Crystal record: NiAuMg2 (P4/mmm)

This crystal was built from NiAuZn2 (P4/mmm; itself made from NiZn by substitution) by replacing Zn by Mg.

VASP relaxed the cell in PBE, with PBE PAW potentials (Mg, Ni, Au), a 450 eV cutoff, Gaussian smearing of 0.1 eV. A copy was also relaxed with the machine-learned potential MACE-MPA-0.

Computing times, on virtual CPUs of a shared server
Method | k-points | One run
PBE (VASP) | 10×10×10 | not given
r2SCAN (GPAW) | 10×10×10 | 11 min on 8 CPUs
MACE-MPA-0 | n/a | under 1 s on 1 CPU
One run is the wall time to compute the 4-atom cell from scratch, at fixed geometry with those k-points, plus any analysis of its bands, orbitals and charges, which differs between methods.

The density of states is a broadened average over interpolated bands, and can be 20% or more from the value at the Fermi level itself. The properties listed below are for a state with no moment on Ni.

data_NiAuMg2
_symmetry_space_group_name_H-M 'P4/mmm'
_symmetry_Int_Tables_number 123
_cell_length_a 4.323
_cell_length_b 4.323
_cell_length_c 3.45
_cell_angle_alpha 90
_cell_angle_beta 90
_cell_angle_gamma 90
loop_
_atom_site_label
_atom_site_fract_x
_atom_site_fract_y
_atom_site_fract_z
Ni1 0.5 0.5 0
Mg1 0 0.5 0.5
Au1 0 0 0

Method | Formation energy (eV/atom) | Volume per atom (Å³) | Bulk modulus (GPa) | Density of states within 0.4 eV of E_F (states/eV per atom)
PBE | −0.365 | 16.12 | n/a | 0.47
MACE-MPA-0 | −0.355 | 16.18 | 81 | n/a

It has no band gap in PBE.

At 0 K, PBE finds no imaginary vibration at the zone centre, though MACE-MPA-0 finds a vibration that is very soft or unstable.